Relaxed structures: Pd2Si

The amount of Mn in Pd2Si was varied, by putting it in place of one Si atom (site 1 of 2) in cells of 54, 27 and 18 atoms. In each cell the atoms and the lattice relaxed.

Pd2Si (P-62m), relaxed in optB86b-vdW (VASP):
{"group": "P-62m", "cell": {"a": 6.515, "c": 3.475}, "sites": [["Pd", "3f", 0, 0.6063, 0], ["Pd", "3g", 0, 0.2652, 0.5], ["Si", "1a", 0, 0, 0], ["Si", "2d", "1/3", "2/3", 0.5]]}

Pd2Si (P-62m), relaxed in TPSS (VASP):
{"group": "P-62m", "cell": {"a": 6.535, "c": 3.422}, "sites": [["Pd", "3f", 0, 0.6059, 0], ["Pd", "3g", 0, 0.2648, 0.5], ["Si", "1a", 0, 0, 0], ["Si", "2d", "1/3", "2/3", 0.5]]}

Pd2Si (P-62m), relaxed in optB88-vdW (SIESTA):
{"group": "P-62m", "cell": {"a": 6.598, "c": 3.489}, "sites": [["Pd", "3f", 0, 0.6062, 0], ["Pd", "3g", 0, 0.2657, 0.5], ["Si", "1a", 0, 0, 0], ["Si", "2d", "1/3", "2/3", 0.5]]}

Mn substituting for Si (site 1 of 2) in Pd2Si (P-62m), 5.56% Mn, spin-polarized, relaxed in r2SCAN (our DFT code):
{"group": "R3m", "cell": {"a": 11.228, "c": 21.098}, "sites": [["Mn", "3a", 0, 0, 0.0004], ["Pd", "9b", 0.0639, 0.532, 0.6661], ["Pd", "9b", 0.0683, 0.5341, 0.8327], ["Pd", "9b", 0.071, 0.5355, 0.9996], ["Pd", "9b", 0.0719, 0.536, 0.3341], ["Pd", "9b", 0.0735, 0.5367, 0.5023], ["Pd", "9b", 0.0746, 0.5373, 0.1652], ["Pd", "9b", 0.1738, 0.0869, 0.2483], ["Pd", "9b", 0.1749, 0.0874, 0.416], ["Pd", "9b", 0.1758, 0.0879, 0.751], ["Pd", "9b", 0.1761, 0.0881, 0.5837], ["Pd", "9b", 0.1844, 0.0922, 0.0865], ["Pd", "9b", 0.1853, 0.0926, 0.9147], ["Si", "3a", 0, 0, 0.1636], ["Si", "3a", 0, 0, 0.3325], ["Si", "3a", 0, 0, 0.5], ["Si", "3a", 0, 0, 0.6674], ["Si", "3a", 0, 0, 0.8367], ["Si", "18c", 0.0006, 0.3321, 0.2502], ["Si", "18c", 0.0006, 0.3351, 0.083]]}

Mn substituting for Si (site 1 of 2) in Pd2Si (P-62m), 5.56% Mn, spin-polarized, relaxed in PBEsol (our DFT code):
{"group": "R3m", "cell": {"a": 11.238, "c": 20.664}, "sites": [["Mn", "3a", 0, 0, 0.0003], ["Pd", "9b", 0.0659, 0.5329, 0.6661], ["Pd", "9b", 0.0692, 0.5346, 0.8324], ["Pd", "9b", 0.071, 0.5355, 0.9997], ["Pd", "9b", 0.0731, 0.5366, 0.334], ["Pd", "9b", 0.0735, 0.5368, 0.5023], ["Pd", "9b", 0.0745, 0.5372, 0.1655], ["Pd", "9b", 0.1743, 0.0872, 0.2483], ["Pd", "9b", 0.1756, 0.0878, 0.4159], ["Pd", "9b", 0.1761, 0.0881, 0.7513], ["Pd", "9b", 0.1768, 0.0884, 0.5835], ["Pd", "9b", 0.185, 0.0925, 0.0856], ["Pd", "9b", 0.1857, 0.0928, 0.9155], ["Si", "3a", 0, 0, 0.163], ["Si", "3a", 0, 0, 0.3325], ["Si", "3a", 0, 0, 0.4999], ["Si", "3a", 0, 0, 0.6674], ["Si", "3a", 0, 0, 0.8373], ["Si", "18c", 0.0004, 0.3351, 0.0831], ["Si", "18c", 0.0007, 0.3322, 0.2501]]}

Mn substituting for Si (site 1 of 2) in Pd2Si (P-62m), 11.1% Mn, spin-polarized, relaxed in r2SCAN (our DFT code):
{"group": "R3m", "cell": {"a": 11.213, "c": 10.663}, "sites": [["Mn", "3a", 0, 0, 0.0041], ["Pd", "9b", 0.0871, 0.1742, 0.4967], ["Pd", "9b", 0.0902, 0.1803, 0.8292], ["Pd", "9b", 0.0918, 0.1836, 0.1753], ["Pd", "9b", 0.1996, 0.3991, 0.6632], ["Pd", "9b", 0.2003, 0.4006, 0.0004], ["Pd", "9b", 0.204, 0.408, 0.3354], ["Si", "3a", 0, 0, 0.3292], ["Si", "3a", 0, 0, 0.6684], ["Si", "18c", 0.0017, 0.3334, 0.4996]]}

Mn substituting for Si (site 1 of 2) in Pd2Si (P-62m), 11.1% Mn, spin-polarized, relaxed in PBEsol (our DFT code):
{"group": "R3m", "cell": {"a": 11.274, "c": 10.322}, "sites": [["Mn", "3a", 0, 0, 0.0046], ["Pd", "9b", 0.0872, 0.1743, 0.4971], ["Pd", "9b", 0.0907, 0.1814, 0.8312], ["Pd", "9b", 0.0931, 0.1861, 0.1724], ["Pd", "9b", 0.2006, 0.4012, 0.6645], ["Pd", "9b", 0.2019, 0.4038, 0.9988], ["Pd", "9b", 0.2042, 0.4084, 0.3359], ["Si", "3a", 0, 0, 0.3265], ["Si", "3a", 0, 0, 0.6701], ["Si", "18c", 0.0003, 0.3357, 0.1665]]}

Mn substituting for Si (site 1 of 2) in Pd2Si (P-62m), 16.7% Mn, spin-polarized, relaxed in r2SCAN (our DFT code):
{"group": "P-62m", "cell": {"a": 6.449, "c": 7.226}, "sites": [["Mn", "1a", 0, 0, 0], ["Pd", "3f", 0, 0.5926, 0], ["Pd", "3g", 0, 0.6092, 0.5], ["Pd", "6i", 0, 0.2698, 0.2607], ["Si", "1b", 0, 0, 0.5], ["Si", "4h", "1/3", "2/3", 0.2455]]}

Mn substituting for Si (site 1 of 2) in Pd2Si (P-62m), 16.7% Mn, spin-polarized, relaxed in PBEsol (our DFT code):
{"group": "P-62m", "cell": {"a": 6.444, "c": 7.076}, "sites": [["Mn", "1a", 0, 0, 0], ["Pd", "3f", 0, 0.5964, 0], ["Pd", "3g", 0, 0.6087, 0.5], ["Pd", "6i", 0, 0.2696, 0.2587], ["Si", "1b", 0, 0, 0.5], ["Si", "4h", "1/3", "2/3", 0.2471]]}

Mn substituting for Si (site 1 of 2) in Pd2Si (P-62m), 16.7% Mn, spin-polarized, relaxed in optB86b-vdW (VASP):
{"group": "P-62m", "cell": {"a": 6.49, "c": 7.14}, "sites": [["Mn", "1a", 0, 0, 0], ["Pd", "3f", 0, 0.5964, 0], ["Pd", "3g", 0, 0.6086, 0.5], ["Pd", "6i", 0, 0.2696, 0.2586], ["Si", "1b", 0, 0, 0.5], ["Si", "4h", "1/3", "2/3", 0.2467]]}

Mn substituting for Si (site 1 of 2) in Pd2Si (P-62m), 16.7% Mn, spin-polarized, relaxed in TPSS (VASP):
{"group": "P-62m", "cell": {"a": 6.497, "c": 7.075}, "sites": [["Mn", "1a", 0, 0, 0], ["Pd", "3f", 0, 0.5952, 0], ["Pd", "3g", 0, 0.6079, 0.5], ["Pd", "6i", 0, 0.2692, 0.2596], ["Si", "1b", 0, 0, 0.5], ["Si", "4h", "1/3", "2/3", 0.2473]]}

Mn substituting for Si (site 1 of 2) in Pd2Si (P-62m), 16.7% Mn, spin-polarized, relaxed in HSE06 (our DFT code):
{"group": "P-62m", "cell": {"a": 6.449, "c": 7.202}, "sites": [["Mn", "1a", 0, 0, 0], ["Pd", "3f", 0, 0.5908, 0], ["Pd", "3g", 0, 0.6096, 0.5], ["Pd", "6i", 0, 0.2713, 0.2626], ["Si", "1b", 0, 0, 0.5], ["Si", "4h", "1/3", "2/3", 0.2453]]}

Mn substituting for Si (site 1 of 2) in Pd2Si (P-62m), 16.7% Mn, spin-polarized, relaxed in HISS (our DFT code):
{"group": "P-62m", "cell": {"a": 6.434, "c": 7.191}, "sites": [["Mn", "1a", 0, 0, 0], ["Pd", "3f", 0, 0.5895, 0], ["Pd", "3g", 0, 0.6095, 0.5], ["Pd", "6i", 0, 0.2713, 0.2635], ["Si", "1b", 0, 0, 0.5], ["Si", "4h", "1/3", "2/3", 0.2452]]}

Mn substituting for Si (site 1 of 2) in Pd2Si (P-62m), 16.7% Mn, spin-polarized, relaxed in optB88-vdW (SIESTA):
{"group": "P-62m", "cell": {"a": 6.571, "c": 7.178}, "sites": [["Mn", "1a", 0, 0, 0], ["Pd", "3f", 0, 0.5967, 0], ["Pd", "3g", 0, 0.6082, 0.5], ["Pd", "6i", 0, 0.2698, 0.2586], ["Si", "1b", 0, 0, 0.5], ["Si", "4h", "1/3", "2/3", 0.2466]]}
